Relaxed structures: LaSeF

In LaSeF, every Se atom was replaced by S or Te. Each began in the structure of LaSeF, and the atoms and the lattice relaxed within its symmetry.

LaSeF (P63/mmc), relaxed in r2SCAN (our DFT code):
{"group": "P6_3/mmc", "cell": {"a": 4.223, "c": 8.247}, "sites": [["F", "2d", "1/3", "2/3", 0.75], ["La", "2c", "1/3", "2/3", 0.25], ["Se", "2a", 0, 0, 0]]}

LaSeF (P63/mmc), relaxed in AM05 (SIESTA):
{"group": "P6_3/mmc", "cell": {"a": 4.21, "c": 8.138}, "sites": [["F", "2d", "1/3", "2/3", 0.75], ["La", "2c", "1/3", "2/3", 0.25], ["Se", "2a", 0, 0, 0]]}

LaTeF (P63/mmc), relaxed in AM05 (SIESTA):
{"group": "P6_3/mmc", "cell": {"a": 4.284, "c": 8.963}, "sites": [["F", "2d", "1/3", "2/3", 0.75], ["La", "2c", "1/3", "2/3", 0.25], ["Te", "2a", 0, 0, 0]]}

LaTeF (P63/mmc), held on the lattice of LaSeF, relaxed in r2SCAN (our DFT code):
{"group": "P6_3/mmc", "cell": {"a": 4.223, "c": 8.247}, "sites": [["F", "2d", "1/3", "2/3", 0.75], ["La", "2c", "1/3", "2/3", 0.25], ["Te", "2a", 0, 0, 0]]}

LaTeF (P63/mmc), held on the lattice of LaSeF, relaxed in PBEsol (our DFT code):
{"group": "P6_3/mmc", "cell": {"a": 4.178, "c": 8.127}, "sites": [["F", "2d", "1/3", "2/3", 0.75], ["La", "2c", "1/3", "2/3", 0.25], ["Te", "2a", 0, 0, 0]]}

LaTeF (P63/mmc), held on the lattice of LaSeF, relaxed in rSCAN (GPAW):
{"group": "P6_3/mmc", "cell": {"a": 4.219, "c": 8.25}, "sites": [["F", "2d", "1/3", "2/3", 0.75], ["La", "2c", "1/3", "2/3", 0.25], ["Te", "2a", 0, 0, 0]]}

LaTeF (P63/mmc), held on the lattice of LaSeF, relaxed in AM05 (SIESTA):
{"group": "P6_3/mmc", "cell": {"a": 4.21, "c": 8.137}, "sites": [["F", "2d", "1/3", "2/3", 0.75], ["La", "2c", "1/3", "2/3", 0.25], ["Te", "2a", 0, 0, 0]]}
